Crystal record: ZrLiAg (P4/nmm)

This crystal was modelled from ZrPdAg (P4/nmm) by replacing Pd by Li.

How was it computed?
We optimised the atoms and lattice with plane-wave r2SCAN in our DFT code, keeping the symmetry. For comparison we relaxed it with the hybrid HSE06 (our DFT code).

Computing times, on virtual CPUs of a shared AMD EPYC server
Method | k-points | One run
r2SCAN (our DFT code) | 10×10×4 | 41 s on 1 CPU
r2SCAN+SOC (our DFT code) | 10×10×4 | 86 s on 1 CPU
HSE06 (our DFT code) | 8×8×3 | 59 s on 2 CPUs
One run is the wall time to compute the 6-atom cell from scratch, at fixed geometry with those k-points, plus any analysis of its bands, orbitals and charges, which differs between methods.

The plasma energy is the unscreened one, from the bands' slopes on the Fermi surface, which was sampled on a fine grid of its own, and not on the k-mesh. It is not the plasmon's energy, which is shifted by transitions between bands. Among metals that have been measured, Drude fits to optical data mostly come within 10% of such values for simple and noble metals. They are up to about 40% lower for transition metals and their compounds, and lower still for strongly correlated ones. The mean over directions is a root mean square. The product ρλ of resistivity and mean free path follows from the Fermi surface alone, which was sampled on a fine grid of its own, and not on the k-mesh. It assumes one mean free path λ for all electrons, and gives neither ρ nor λ by itself. The smaller it is, the less resistivity a thin film's or wire's surfaces add. As a guide to real films it is rough: among metals that have been measured, fits to resistivity against thickness match it for some, and are larger for most, at times tenfold. The mean over directions is a harmonic one. HSE06 tends to make a metal's bands too wide and its moments too large, so a GGA is often nearer to measurement.

What does the calculation predict?
Method | Formation energy (eV/atom) | Volume per atom (Å³) | Drude plasma energy (mean over directions), in eV | Resistivity times mean free path, ρλ (mean over directions), in 10⁻¹⁶ Ω m²
r2SCAN | 0.007 | 18.88 | 3.37 | 24.5
HSE06 | −0.013 | 19.08 | n/a | n/a

It has no band gap in r2SCAN. It has none in HSE06 either. LDA in the program VASP disagrees on the volume per atom, giving 17.42 Å³.

What is known of its stability?
At 0 K, PBEsol in our DFT code finds an imaginary vibration in a supercell of 192 atoms, which may only come from too few k-points, though PBEsol in the program VASP finds no imaginary vibration at the zone centre.

Where are the atoms?
Tetragonal, P4/nmm (No. 129, origin choice 1), with a = 3.220 Å, c = 10.923 Å
Zr 2c (1/2, 0, 0.0940)
Li 2c (0, 1/2, 0.3010)
Ag 2c (1/2, 0, 0.4202)